Relaxed structures: ZrTiSe2Te2

Hydrostatic pressure was applied to ZrTiSe2Te2. The atoms and the lattice relaxed at each pressure.

ZrTiSe2Te2 (P3m1), relaxed in rev-vdW-DF2 (VASP):
{"group": "P3m1", "cell": {"a": 3.743, "c": 12.846}, "sites": [["Se", "1b", "1/3", "2/3", 0.1426], ["Se", "1c", "2/3", "1/3", 0.3714], ["Te", "1b", "1/3", "2/3", 0.618], ["Te", "1c", "2/3", "1/3", 0.8696], ["Ti", "1a", 0, 0, 0.4778], ["Zr", "1a", 0, 0, 0.0206]]}

ZrTiSe2Te2 (P3m1), at 1.5 GPa, relaxed in r2SCAN+D3(BJ) (VASP):
{"group": "P3m1", "cell": {"a": 3.739, "c": 12.538}, "sites": [["Se", "1b", "1/3", "2/3", 0.1433], ["Se", "1c", "2/3", "1/3", 0.3707], ["Te", "1b", "1/3", "2/3", 0.6191], ["Te", "1c", "2/3", "1/3", 0.8682], ["Ti", "1a", 0, 0, 0.4781], ["Zr", "1a", 0, 0, 0.0205]]}

ZrTiSe2Te2 (P3m1), at 1.5 GPa, relaxed in rev-vdW-DF2 (VASP):
{"group": "P3m1", "cell": {"a": 3.711, "c": 12.468}, "sites": [["Se", "1b", "1/3", "2/3", 0.1459], ["Se", "1c", "2/3", "1/3", 0.3687], ["Te", "1b", "1/3", "2/3", 0.623], ["Te", "1c", "2/3", "1/3", 0.8638], ["Ti", "1a", 0, 0, 0.4794], ["Zr", "1a", 0, 0, 0.0192]]}

ZrTiSe2Te2 (P3m1), at 3 GPa, relaxed in r2SCAN+D3(BJ) (VASP):
{"group": "P3m1", "cell": {"a": 3.709, "c": 12.29}, "sites": [["Se", "1b", "1/3", "2/3", 0.1458], ["Se", "1c", "2/3", "1/3", 0.3687], ["Te", "1b", "1/3", "2/3", 0.6224], ["Te", "1c", "2/3", "1/3", 0.8643], ["Ti", "1a", 0, 0, 0.4791], ["Zr", "1a", 0, 0, 0.0196]]}

ZrTiSe2Te2 (P3m1), at 3 GPa, relaxed in rev-vdW-DF2 (VASP):
{"group": "P3m1", "cell": {"a": 3.68, "c": 12.274}, "sites": [["Se", "1b", "1/3", "2/3", 0.1484], ["Se", "1c", "2/3", "1/3", 0.3666], ["Te", "1b", "1/3", "2/3", 0.6254], ["Te", "1c", "2/3", "1/3", 0.8608], ["Ti", "1a", 0, 0, 0.4799], ["Zr", "1a", 0, 0, 0.0188]]}

ZrTiSe2Te2 (P3m1), at 4.5 GPa, relaxed in r2SCAN+D3(BJ) (VASP):
{"group": "P3m1", "cell": {"a": 3.681, "c": 12.121}, "sites": [["Se", "1b", "1/3", "2/3", 0.1478], ["Se", "1c", "2/3", "1/3", 0.3671], ["Te", "1b", "1/3", "2/3", 0.6247], ["Te", "1c", "2/3", "1/3", 0.8615], ["Ti", "1a", 0, 0, 0.4797], ["Zr", "1a", 0, 0, 0.0191]]}

ZrTiSe2Te2 (P3m1), at 4.5 GPa, relaxed in rev-vdW-DF2 (VASP):
{"group": "P3m1", "cell": {"a": 3.65, "c": 12.141}, "sites": [["Se", "1b", "1/3", "2/3", 0.1504], ["Se", "1c", "2/3", "1/3", 0.3649], ["Te", "1b", "1/3", "2/3", 0.6271], ["Te", "1c", "2/3", "1/3", 0.8587], ["Ti", "1a", 0, 0, 0.4802], ["Zr", "1a", 0, 0, 0.0186]]}
